Trigonal V2ReS4Se2 from first principles

This crystal was modelled from Ta2WS4Se2 (P3m1) by replacing W by Re, then replacing Ta by V.

We optimised the atoms and lattice with plane-wave rVV10 in our DFT code, keeping the symmetry. We then ran the hybrid HSE06+D3(BJ) (our DFT code) and r2SCAN+D3(BJ) (GPAW) on the result.

Computing times, on virtual CPUs of a shared AMD EPYC server
Method | k-points | One run
rVV10 (our DFT code) | 10×10×2 | 68 s on 1 CPU
r2SCAN+D3(BJ) (GPAW) | 10×10×2 | not given
v2-sregTM (VASP) | 10×10×2 | not given
HISS (our DFT code) | 6×6×1 | 1.7 min on 2 CPUs
HSE06+D3(BJ) (our DFT code) | 10×10×2 | 1.9 min on 8 CPUs
One run is the wall time to compute the 9-atom cell from scratch, at fixed geometry with those k-points, plus any analysis of its bands, orbitals and charges, which differs between methods.

A machine-learned potential finds that this structure, once disturbed, distorts and gains at least 17 meV per atom. The formation energy's elemental references include the S8 molecule. HSE06+D3(BJ) tends to make a metal's bands too wide and its moments too large, so a GGA is often nearer to measurement. The density of states is a broadened average over interpolated bands, and can be 20% or more from the value at the Fermi level itself. The spins were started parallel, and another order may lie lower. The geometry comes from the rVV10 functional, which tends to make lattice constants too large, by up to about 3%.

data_V2ReS4Se2
_symmetry_space_group_name_H-M 'P3m1'
_symmetry_Int_Tables_number 156
_cell_length_a 3.231
_cell_length_b 3.231
_cell_length_c 18.868
_cell_angle_alpha 90
_cell_angle_beta 90
_cell_angle_gamma 120
loop_
_atom_site_label
_atom_site_fract_x
_atom_site_fract_y
_atom_site_fract_z
S1 0 0 0.2415
S2 0 0 0.3987
S3 0.3333 0.6667 0.082
S4 0.3333 0.6667 0.9244
Se1 0.3333 0.6667 0.5546
Se2 0.3333 0.6667 0.7411
V1 0 0 0.0036
V2 0.3333 0.6667 0.3197
Re1 0 0 0.6476

Property | rVV10 | HSE06+D3(BJ) | r2SCAN+D3(BJ)
Formation energy (eV/atom) | −0.672 | n/a | n/a
Spin moment per atom (μB) | 0.18 | 0.33 | 0.28
Volume per atom (Å³) | 18.96 | n/a | n/a
Density of states at E_F (states/eV per atom) | 0.71 | 0.12 | 0.46

It has no band gap in rVV10, and the states at the Fermi level are mainly V d and Re d. It has none in HSE06+D3(BJ) either.